Relaxed structures: Nb2C

In Nb2C, one C atom in 8 was replaced by B, Si or Ge. All runs used one cell of 24 atoms, in which the atoms and the lattice relaxed.

Nb2C (Pnma), relaxed in r2SCAN+D3(BJ)-ATM:
{"group": "Pnma", "cell": {"a": 10.939, "b": 3.087, "c": 4.962}, "sites": [["C", "4c", 0.1243, 0.75, 0.9906], ["Nb", "4c", 0.0458, 0.25, 0.2467], ["Nb", "4c", 0.2035, 0.25, 0.7352]]}

Nb2C (Pnma), relaxed in HISS:
{"group": "Pnma", "cell": {"a": 10.885, "b": 3.065, "c": 4.943}, "sites": [["C", "4c", 0.124, 0.75, 0.9898], ["Nb", "4c", 0.046, 0.25, 0.2451], ["Nb", "4c", 0.2037, 0.25, 0.7356]]}

B substituting for C in Nb2C (Pnma), 1 in 8, relaxed in r2SCAN:
24
Lattice="-0.0046 3.1127 4.9849 -0.0046 -3.1127 4.9849 10.9696 0 -0.0101" pbc="T T T"
Nb 5.994 0.778 1.244
Nb 8.734 -0.78 1.297
B 4.098 0.778 2.45
C 6.854 -0.777 2.523
Nb 5.009 -0.794 3.732
Nb 10.463 -0.779 3.746
Nb 2.196 0.778 3.694
Nb 10.463 2.336 3.746
Nb 7.734 -2.335 3.779
Nb 7.718 0.778 3.789
C 1.351 -0.788 4.944
C 1.351 2.345 4.944
C 9.602 -2.335 5.023
C 9.599 0.778 5.016
Nb 0.49 -2.335 6.211
Nb 3.24 -0.745 6.151
Nb 0.485 0.778 6.216
Nb 5.972 0.778 6.248
Nb 3.24 2.301 6.151
Nb 8.729 -0.776 6.282
C 4.118 0.778 7.445
C 6.849 -0.779 7.508
Nb 5.005 -0.762 8.717
Nb 2.233 0.778 8.661

B substituting for C in Nb2C (Pnma), 1 in 8, relaxed in PBEsol:
24
Lattice="-0.0053 3.0902 4.9557 -0.0053 -3.0902 4.9557 10.8665 0 -0.0117" pbc="T T T"
Nb 5.932 0.773 1.232
Nb 8.645 -0.775 1.28
B 4.059 0.773 2.442
C 6.791 -0.771 2.501
Nb 7.668 -2.318 3.748
Nb 4.972 -0.79 3.713
Nb 10.373 -0.774 3.722
Nb 2.176 0.773 3.678
Nb 10.373 2.319 3.722
Nb 7.651 0.773 3.759
C 1.341 -0.782 4.921
C 1.341 2.327 4.921
C 9.507 -2.318 4.986
C 9.504 0.773 4.978
Nb 3.202 -0.739 6.12
Nb 3.202 2.285 6.12
Nb 0.475 -2.318 6.176
Nb 8.64 -0.77 6.236
Nb 0.47 0.773 6.18
Nb 5.905 0.773 6.212
C 4.075 0.773 7.407
C 6.786 -0.774 7.457
Nb 2.216 0.773 8.617
Nb 4.967 -0.755 8.669

B substituting for C in Nb2C (Pnma), 1 in 8, relaxed in r2SCAN+D3(BJ)-ATM:
24
Lattice="-0.0044 3.1037 4.9714 -0.0044 -3.1037 4.9714 10.9425 0 -0.0097" pbc="T T T"
Nb 5.98 0.776 1.238
Nb 8.713 -0.778 1.297
B 4.089 0.776 2.442
C 6.836 -0.775 2.518
Nb 4.996 -0.791 3.725
Nb 10.437 -0.777 3.733
Nb 2.19 0.776 3.68
Nb 10.437 2.329 3.733
Nb 7.714 -2.328 3.773
Nb 7.699 0.776 3.783
C 1.348 -0.786 4.929
C 1.348 2.338 4.929
C 9.579 -2.328 5.011
C 9.576 0.776 5.004
Nb 3.232 -0.743 6.131
Nb 3.232 2.295 6.131
Nb 0.489 -2.328 6.198
Nb 0.484 0.776 6.203
Nb 5.957 0.776 6.229
Nb 8.708 -0.774 6.268
C 4.109 0.776 7.424
C 6.832 -0.777 7.489
Nb 2.227 0.776 8.635
Nb 4.992 -0.761 8.696

B substituting for C in Nb2C (Pnma), 1 in 8, relaxed in HSE06:
24
Lattice="-0.0006 3.0915 4.9633 -0.0006 -3.0915 4.9633 10.9187 0 -0.0013" pbc="T T T"
Nb 8.697 -0.775 1.304
Nb 5.979 0.773 1.253
B 4.082 0.773 2.434
C 6.822 -0.772 2.524
Nb 4.981 -0.79 3.71
Nb 10.414 -0.774 3.746
Nb 2.187 0.773 3.675
Nb 10.414 2.32 3.746
Nb 7.699 -2.319 3.774
Nb 7.686 0.773 3.785
C 1.348 -0.782 4.918
C 1.348 2.328 4.918
C 9.561 -2.319 5.015
C 9.559 0.773 5.007
Nb 3.23 -0.739 6.12
Nb 3.23 2.284 6.12
Nb 0.498 -2.319 6.178
Nb 0.491 0.773 6.182
Nb 5.957 0.773 6.233
Nb 8.696 -0.77 6.267
C 4.105 0.773 7.408
C 6.822 -0.773 7.487
Nb 2.225 0.773 8.62
Nb 4.98 -0.755 8.673

B substituting for C in Nb2C (Pnma), 1 in 8, relaxed in HISS:
24
Lattice="0.0001 3.0811 4.9515 0.0001 -3.0811 4.9515 10.9093 0 0.0003" pbc="T T T"
Nb 8.69 -0.773 1.305
Nb 5.976 0.77 1.253
B 4.081 0.77 2.426
C 6.813 -0.77 2.523
Nb 4.973 -0.786 3.7
Nb 10.404 -0.771 3.74
Nb 2.188 0.77 3.665
Nb 10.404 2.312 3.74
Nb 7.693 -2.311 3.77
Nb 7.68 0.77 3.781
C 1.344 -0.78 4.904
C 1.344 2.32 4.904
C 9.558 -2.311 5.008
C 9.556 0.77 5
Nb 3.228 -0.737 6.104
Nb 3.228 2.278 6.104
Nb 0.501 -2.311 6.163
Nb 0.493 0.77 6.167
Nb 5.955 0.77 6.219
Nb 8.69 -0.768 6.257
C 4.106 0.77 7.387
C 6.813 -0.771 7.474
Nb 2.225 0.77 8.597
Nb 4.973 -0.754 8.652

Si substituting for C in Nb2C (Pnma), 1 in 8, relaxed in r2SCAN:
24
Lattice="-0.0036 3.1426 5.0092 -0.0036 -3.1426 5.0092 11.1211 0 -0.0079" pbc="T T T"
Nb 8.878 -0.795 1.327
Si 4.091 0.786 2.436
C 6.983 -0.787 2.555
Nb 2.074 0.786 3.745
Nb 7.879 -2.357 3.812
Nb 5.14 -0.88 3.789
Nb 10.58 -0.789 3.782
Nb 7.842 0.786 3.838
Nb 10.58 2.361 3.782
C 1.329 -0.825 4.959
C 1.329 2.396 4.959
C 9.74 -2.357 5.077
C 9.728 0.786 5.053
Nb 3.252 -0.633 6.068
Nb 3.252 2.204 6.068
Nb 0.489 -2.357 6.232
Nb 6.202 -2.357 6.253
Nb 8.874 -0.776 6.336
Nb 0.467 0.786 6.254
Nb 6.095 0.786 6.303
C 4.197 0.786 7.48
C 6.979 -0.784 7.564
Nb 2.246 0.786 8.665
Nb 5.136 -0.692 8.798

Si substituting for C in Nb2C (Pnma), 1 in 8, relaxed in PBEsol:
24
Lattice="-0.0039 3.1209 4.9774 -0.0039 -3.1209 4.9774 11.0253 0 -0.0086" pbc="T T T"
Nb 8.796 -0.789 1.313
Si 4.059 0.78 2.432
C 6.928 -0.782 2.534
Nb 2.046 0.78 3.721
Nb 7.817 -2.341 3.783
Nb 5.11 -0.88 3.769
Nb 10.494 -0.785 3.758
Nb 7.778 0.78 3.807
Nb 10.494 2.346 3.758
C 1.318 -0.818 4.932
C 1.318 2.378 4.932
C 9.651 -2.341 5.041
C 9.639 0.78 5.015
Nb 3.218 -0.63 6.029
Nb 3.218 2.191 6.029
Nb 0.478 -2.341 6.192
Nb 6.149 -2.341 6.209
Nb 0.455 0.78 6.213
Nb 8.792 -0.771 6.29
Nb 6.033 0.78 6.268
C 4.154 0.78 7.433
C 6.924 -0.779 7.512
Nb 2.233 0.78 8.614
Nb 5.106 -0.68 8.746

Si substituting for C in Nb2C (Pnma), 1 in 8, relaxed in r2SCAN+D3(BJ)-ATM:
24
Lattice="-0.0034 3.1337 4.9945 -0.0034 -3.1337 4.9945 11.0921 0 -0.0075" pbc="T T T"
Nb 8.855 -0.793 1.326
Si 4.082 0.783 2.429
C 6.964 -0.785 2.549
Nb 2.068 0.783 3.73
Nb 7.858 -2.35 3.804
Nb 5.126 -0.876 3.781
Nb 10.553 -0.788 3.768
Nb 7.821 0.783 3.829
Nb 10.553 2.354 3.768
C 1.326 -0.822 4.944
C 1.326 2.389 4.944
C 9.703 0.783 5.039
C 9.715 -2.35 5.063
Nb 3.244 -0.632 6.047
Nb 3.244 2.199 6.047
Nb 0.489 -2.35 6.217
Nb 6.186 -2.35 6.231
Nb 0.466 0.783 6.239
Nb 8.852 -0.774 6.32
Nb 6.078 0.783 6.283
C 6.961 -0.782 7.543
C 4.186 0.783 7.458
Nb 2.241 0.783 8.636
Nb 5.123 -0.691 8.776

Si substituting for C in Nb2C (Pnma), 1 in 8, relaxed in HSE06:
24
Lattice="-0.0027 3.1209 4.9892 -0.0027 -3.1209 4.9892 11.0582 0 -0.006" pbc="T T T"
Nb 6.174 0.78 1.246
Nb 8.826 -0.79 1.32
Si 4.071 0.78 2.427
C 6.944 -0.782 2.547
Nb 2.07 0.78 3.735
Nb 7.835 -2.341 3.795
Nb 5.111 -0.875 3.77
Nb 10.523 -0.785 3.774
Nb 7.8 0.78 3.821
Nb 10.523 2.345 3.774
C 1.321 -0.817 4.94
C 1.321 2.377 4.94
C 9.675 0.78 5.034
C 9.685 -2.341 5.058
Nb 3.231 -0.631 6.047
Nb 3.231 2.192 6.047
Nb 0.488 -2.341 6.204
Nb 0.463 0.78 6.222
Nb 8.823 -0.771 6.309
Nb 6.059 0.78 6.281
C 4.173 0.78 7.447
C 6.941 -0.779 7.536
Nb 2.236 0.78 8.635
Nb 5.108 -0.686 8.759

Si substituting for C in Nb2C (Pnma), 1 in 8, relaxed in HISS:
24
Lattice="-0.0016 3.1115 4.9778 -0.0016 -3.1115 4.9778 11.0401 0 -0.0036" pbc="T T T"
Nb 6.165 0.778 1.246
Nb 8.813 -0.788 1.323
Si 4.067 0.778 2.416
C 6.928 -0.78 2.547
Nb 2.076 0.778 3.727
Nb 7.821 -2.334 3.791
Nb 5.097 -0.869 3.761
Nb 10.504 -0.782 3.767
Nb 7.788 0.778 3.817
Nb 10.504 2.338 3.767
C 1.317 -0.814 4.925
C 1.317 2.37 4.925
C 9.664 0.778 5.028
C 9.674 -2.334 5.051
Nb 3.228 -0.632 6.033
Nb 3.228 2.188 6.033
Nb 0.494 -2.334 6.189
Nb 0.467 0.778 6.206
Nb 8.811 -0.768 6.301
Nb 6.053 0.778 6.268
C 4.172 0.778 7.428
C 6.927 -0.776 7.524
Nb 2.232 0.778 8.613
Nb 5.095 -0.687 8.739

Ge substituting for C in Nb2C (Pnma), 1 in 8, relaxed in r2SCAN:
24
Lattice="-0.0039 3.1494 5.0145 -0.0039 -3.1494 5.0145 11.1525 0 -0.0087" pbc="T T T"
Nb 8.907 -0.797 1.33
Ge 4.104 0.787 2.442
C 7.007 -0.788 2.561
Nb 2.044 0.787 3.743
Nb 7.91 -2.362 3.813
Nb 5.172 -0.904 3.811
Nb 10.604 -0.791 3.787
Nb 7.865 0.787 3.846
Nb 10.604 2.366 3.787
C 1.325 -0.826 4.961
C 1.325 2.401 4.961
C 9.767 -2.362 5.085
C 9.754 0.787 5.06
Nb 3.249 -0.616 6.053
Nb 3.249 2.19 6.053
Nb 0.484 -2.362 6.231
Nb 6.253 -2.362 6.252
Nb 8.903 -0.778 6.345
Nb 0.464 0.787 6.264
Nb 6.113 0.787 6.316
C 4.209 0.787 7.49
C 7.004 -0.786 7.575
Nb 2.249 0.787 8.668
Nb 5.168 -0.671 8.825

Ge substituting for C in Nb2C (Pnma), 1 in 8, relaxed in PBEsol:
24
Lattice="-0.004 3.1299 4.981 -0.004 -3.1299 4.981 11.0514 0 -0.009" pbc="T T T"
Nb 8.819 -0.792 1.313
Ge 4.07 0.782 2.439
C 6.95 -0.784 2.538
Nb 2.013 0.782 3.717
Nb 7.847 -2.347 3.78
Nb 5.142 -0.905 3.789
Nb 10.512 -0.788 3.763
Nb 7.798 0.782 3.812
Nb 10.512 2.353 3.763
C 1.314 -0.82 4.934
C 1.314 2.385 4.934
C 9.673 -2.347 5.046
C 9.659 0.782 5.019
Nb 3.214 -0.612 6.016
Nb 3.214 2.177 6.016
Nb 0.472 -2.347 6.189
Nb 6.195 -2.347 6.206
Nb 0.45 0.782 6.22
Nb 8.815 -0.773 6.294
Nb 6.049 0.782 6.278
C 4.164 0.782 7.443
C 6.946 -0.781 7.519
Nb 2.235 0.782 8.618
Nb 5.138 -0.66 8.77

Ge substituting for C in Nb2C (Pnma), 1 in 8, relaxed in r2SCAN+D3(BJ)-ATM:
24
Lattice="-0.0036 3.141 5.0003 -0.0036 -3.141 5.0003 11.1234 0 -0.0081" pbc="T T T"
Nb 8.884 -0.795 1.328
Ge 4.095 0.785 2.435
C 6.989 -0.786 2.554
Nb 2.038 0.785 3.729
Nb 7.89 -2.356 3.804
Nb 5.159 -0.901 3.804
Nb 10.577 -0.789 3.774
Nb 7.844 0.785 3.838
Nb 10.577 2.36 3.774
C 1.322 -0.824 4.946
C 1.322 2.395 4.946
C 9.729 0.785 5.046
C 9.743 -2.356 5.071
Nb 3.241 -0.615 6.033
Nb 3.241 2.186 6.033
Nb 0.483 -2.356 6.217
Nb 6.237 -2.356 6.23
Nb 0.463 0.785 6.249
Nb 8.88 -0.776 6.328
Nb 6.096 0.785 6.296
C 4.198 0.785 7.47
C 6.985 -0.784 7.554
Nb 2.244 0.785 8.642
Nb 5.155 -0.67 8.805

Ge substituting for C in Nb2C (Pnma), 1 in 8, relaxed in HSE06:
24
Lattice="-0.0027 3.1278 4.9955 -0.0027 -3.1278 4.9955 11.0926 0 -0.0062" pbc="T T T"
Nb 8.858 -0.792 1.325
Ge 4.086 0.782 2.432
C 6.971 -0.784 2.554
Nb 2.042 0.782 3.734
Nb 7.868 -2.346 3.799
Nb 5.143 -0.898 3.792
Nb 10.549 -0.787 3.781
Nb 7.825 0.782 3.832
Nb 10.549 2.351 3.781
C 1.317 -0.819 4.942
C 1.317 2.382 4.942
C 9.704 0.782 5.043
C 9.715 -2.346 5.068
Nb 3.23 -0.615 6.032
Nb 3.23 2.179 6.032
Nb 0.484 -2.346 6.205
Nb 6.223 -2.346 6.236
Nb 0.46 0.782 6.233
Nb 8.855 -0.772 6.321
Nb 6.081 0.782 6.296
C 6.968 -0.78 7.549
C 4.186 0.782 7.458
Nb 2.239 0.782 8.64
Nb 5.14 -0.665 8.787

Ge substituting for C in Nb2C (Pnma), 1 in 8, relaxed in HISS:
24
Lattice="-0.0015 3.1194 4.9831 -0.0015 -3.1194 4.9831 11.0707 0 -0.0034" pbc="T T T"
Nb 8.841 -0.79 1.326
Ge 4.083 0.78 2.42
C 6.952 -0.782 2.552
Nb 2.051 0.78 3.727
Nb 7.853 -2.34 3.791
Nb 5.126 -0.892 3.783
Nb 10.528 -0.784 3.774
Nb 7.81 0.78 3.826
Nb 10.528 2.344 3.774
C 1.314 -0.815 4.927
C 1.314 2.375 4.927
C 9.689 0.78 5.035
C 9.702 -2.34 5.059
Nb 3.224 -0.616 6.02
Nb 3.224 2.176 6.02
Nb 0.49 -2.34 6.189
Nb 6.214 -2.34 6.222
Nb 0.462 0.78 6.216
Nb 8.839 -0.77 6.309
Nb 6.072 0.78 6.281
C 4.184 0.78 7.439
C 6.951 -0.778 7.535
Nb 2.236 0.78 8.618
Nb 5.125 -0.667 8.766
